Relaxed structures: ZrHfS2Se2

In ZrHfS2Se2, one S atom in 8 was replaced by Cl or As. All runs used one cell of 24 atoms, in which the atoms and the lattice relaxed.

Cl substituting for S in ZrHfS2Se2 (P-3m1), 1 in 8, spin-polarized, relaxed in PBE+D3(BJ) (VASP):
{"group": "P3m1", "cell": {"a": 7.334, "c": 11.858}, "sites": [["Cl", "1a", 0, 0, 0.3722], ["Hf", "1c", "2/3", "1/3", 0.9985], ["Hf", "3d", 0.1667, 0.3334, 0.999], ["S", "1b", "1/3", "2/3", 0.6281], ["S", "3d", 0.0023, 0.5012, 0.378], ["S", "3d", 0.3298, 0.1649, 0.6222], ["Se", "1a", 0, 0, 0.864], ["Se", "1b", "1/3", "2/3", 0.1344], ["Se", "3d", 0.0001, 0.5, 0.8637], ["Se", "3d", 0.3342, 0.1671, 0.1342], ["Zr", "1c", "2/3", "1/3", 0.5014], ["Zr", "3d", 0.1719, 0.3438, 0.5033]]}

As substituting for S in ZrHfS2Se2 (P-3m1), 1 in 8, spin-polarized, relaxed in PBE+D3(BJ) (VASP):
{"group": "P3m1", "cell": {"a": 7.343, "c": 11.715}, "sites": [["As", "1a", 0, 0, 0.3605], ["Hf", "1c", "2/3", "1/3", 0.0026], ["Hf", "3d", 0.1668, 0.3335, 0.9998], ["S", "1b", "1/3", "2/3", 0.6253], ["S", "3d", 0.335, 0.1675, 0.6241], ["S", "3d", 0.5004, 0.0008, 0.3767], ["Se", "1a", 0, 0, 0.8633], ["Se", "1b", "1/3", "2/3", 0.1366], ["Se", "3d", 0.3306, 0.1653, 0.1381], ["Se", "3d", 0.5011, 0.0022, 0.8642], ["Zr", "1c", "2/3", "1/3", 0.4979], ["Zr", "3d", 0.1666, 0.3332, 0.5018]]}
